Relaxed structures: WMoN

Films of WMoN with (110) faces were cut to different thicknesses. Each has the bulk's composition, and bare surfaces. Indices refer to the conventional cell of the ordered crystal (Imma). On the tetragonal axes of the simpler crystal in which Mo and W aren't told apart, (110) is of the type {110}. The in-plane lattice was held at the bulk's, and all atoms relaxed.

WMoN (Imma), relaxed in PBEsol (Quantum ESPRESSO):
{"group": "Imma", "cell": {"a": 4.173, "b": 4.218, "c": 8.149}, "sites": [["Mo", "4e", 0, 0.25, 0.8777], ["N", "4e", 0, 0.25, 0.1388], ["W", "4e", 0, 0.25, 0.396]]}

The (110) surface of WMoN (Imma), 4.5 Å film, relaxed in PBEsol (Quantum ESPRESSO):
9
Lattice="5.04 0.0018 0 -1.5489 4.7961 0 0 0 15.9678" pbc="T T F"
N 1.225 0.049 6.372
Mo 1.161 3.616 6.649
W -0.217 1.28 6.709
N 3.787 0.04 7.984
Mo 2.119 1.254 7.984
W -1.119 3.61 7.984
Mo -0.423 1.438 9.319
W 1.375 3.468 9.259
N 2.991 2.474 9.596

The (110) surface of WMoN (Imma), 5.9 Å film, relaxed in PBEsol (Quantum ESPRESSO):
12
Lattice="5.04 0.0018 0 -1.5489 4.7961 0 0 0 17.4518" pbc="T T F"
N 1.235 0.002 6.291
W -0.195 1.192 6.729
Mo 1.218 3.681 6.663
N 3.817 0.002 8
Mo 2.116 1.253 7.955
W -1.046 3.587 7.983
Mo -0.321 1.214 9.496
N 3.019 2.467 9.452
W 1.293 3.676 9.469
W 1.99 1.276 10.723
Mo -0.971 3.583 10.788
N 0.56 2.465 11.161

The (110) surface of WMoN (Imma), 7.4 Å film, relaxed in PBEsol (Quantum ESPRESSO):
15
Lattice="5.04 0.0018 0 -1.5489 4.7961 0 0 0 18.9357" pbc="T T F"
N -0.346 4.795 6.284
Mo 1.182 3.673 6.637
W -0.189 1.222 6.692
N 3.8 0.008 7.963
Mo 2.1 1.263 7.991
W -1.052 3.621 8.029
Mo -0.31 1.204 9.468
N 2.98 2.479 9.468
W 1.245 3.741 9.468
W 2.202 1.168 10.906
Mo -1.174 3.688 10.944
N 0.543 2.457 10.973
W -0.29 1.083 12.243
Mo 1.291 3.823 12.299
N 1.302 0.135 12.652
